Relaxed structures: BaSrHfZrO6

Films of BaSrHfZrO6 with (100) faces were cut to different thicknesses. Each has the bulk's composition, and bare surfaces. The in-plane lattice was held at the bulk's, and all atoms relaxed.

BaSrHfZrO6 (I-4), relaxed in PBE (VASP):
{"group": "I-4", "cell": {"a": 5.87, "c": 8.411}, "sites": [["Ba", "2a", 0, 0, 0], ["Hf", "2d", 0, 0.5, 0.75], ["O", "4f", 0, 0.5, 0.5012], ["O", "8g", 0.2081, 0.2105, 0.7408], ["Sr", "2b", 0, 0, 0.5], ["Zr", "2c", 0, 0.5, 0.25]]}

The (100) surface of BaSrHfZrO6 (I-4), 5.9 Å film, relaxed in PBE (VASP):
20
Lattice="5.8698 0 0 0 8.4112 0 0 0 18.4066" pbc="T T F"
O 1.465 1.982 6.8
O 4.384 6.424 6.838
Ba 2.935 4.218 7.178
Sr 2.933 8.401 7.418
Zr 0.176 2.078 8.23
O 3.958 2.067 8.315
O 5.864 4.218 8.285
O 1.878 6.345 8.319
Hf 5.692 6.331 8.254
O 5.865 8.403 8.446
O 2.939 4.197 9.961
O 2.94 0.012 10.121
O 1.057 2.139 10.088
O 4.847 6.272 10.092
Hf 3.113 2.126 10.152
Zr 2.759 6.283 10.177
Sr 0.002 4.196 10.989
Ba 0 0.012 11.229
O 4.421 2.219 11.569
O 1.47 6.188 11.607

The (100) surface of BaSrHfZrO6 (I-4), 8.8 Å film, relaxed in PBE (VASP):
30
Lattice="5.8698 0 0 0 8.4112 0 0 0 21.3415" pbc="T T F"
O 1.787 1.99 6.721
O 4.113 6.415 6.744
Ba 2.949 4.216 7.547
O 0.02 4.222 7.718
Sr 2.95 8.403 7.709
Zr 0.209 2.094 7.828
O 0.015 8.399 7.846
Hf 5.689 6.315 7.861
O 4.09 2.069 8.894
O 1.787 6.345 8.863
O 1.168 2.194 9.568
O 4.732 6.217 9.573
Ba 0 0.017 10.671
O 2.935 0.008 10.671
Hf 2.935 2.121 10.671
Sr 0 4.188 10.671
O 2.935 4.2 10.671
Zr 2.935 6.288 10.671
O 4.702 2.194 11.773
O 1.138 6.217 11.768
O 1.78 2.069 12.448
O 4.083 6.345 12.479
Zr 5.661 2.094 13.513
Hf 0.181 6.315 13.48
O 5.855 8.399 13.496
O 5.85 4.222 13.623
Sr 2.919 8.403 13.632
Ba 2.92 4.216 13.795
O 4.083 1.99 14.62
O 1.757 6.415 14.598

The (100) surface of BaSrHfZrO6 (I-4), 11.7 Å film, relaxed in PBE (VASP):
40
Lattice="5.8698 0 0 0 8.4112 0 0 0 24.2764" pbc="T T F"
O 1.791 1.981 6.724
O 4.104 6.424 6.741
Ba 2.947 4.216 7.501
O 0.019 4.223 7.692
Sr 2.948 8.402 7.689
Zr 0.225 2.098 7.853
Hf 5.668 6.311 7.878
O 0.013 8.398 7.879
O 1.779 6.335 8.847
O 4.089 2.078 8.87
O 1.172 2.209 9.587
O 4.722 6.2 9.584
O 2.936 0.01 10.648
Hf 3.008 2.117 10.623
Zr 2.858 6.293 10.631
Ba 5.868 0.006 10.738
O 2.934 4.198 10.68
Sr 5.867 4.199 10.768
O 4.65 2.175 11.878
O 1.207 6.238 11.895
O 1.728 2.032 12.382
O 4.155 6.381 12.398
Ba 2.937 4.211 13.539
Sr 2.938 8.405 13.508
Zr 0.077 2.088 13.645
O 5.869 4.216 13.629
O 0.001 8.404 13.597
Hf 5.797 6.322 13.653
O 4.083 1.994 14.692
O 1.763 6.415 14.689
O 1.156 2.13 15.429
O 4.715 6.283 15.407
Hf 3.136 2.106 16.399
O 2.922 4.192 16.397
Zr 2.71 6.304 16.424
O 2.916 0.017 16.585
Sr 5.856 4.197 16.588
Ba 5.857 0.011 16.776
O 4.7 2.218 17.535
O 1.143 6.187 17.553
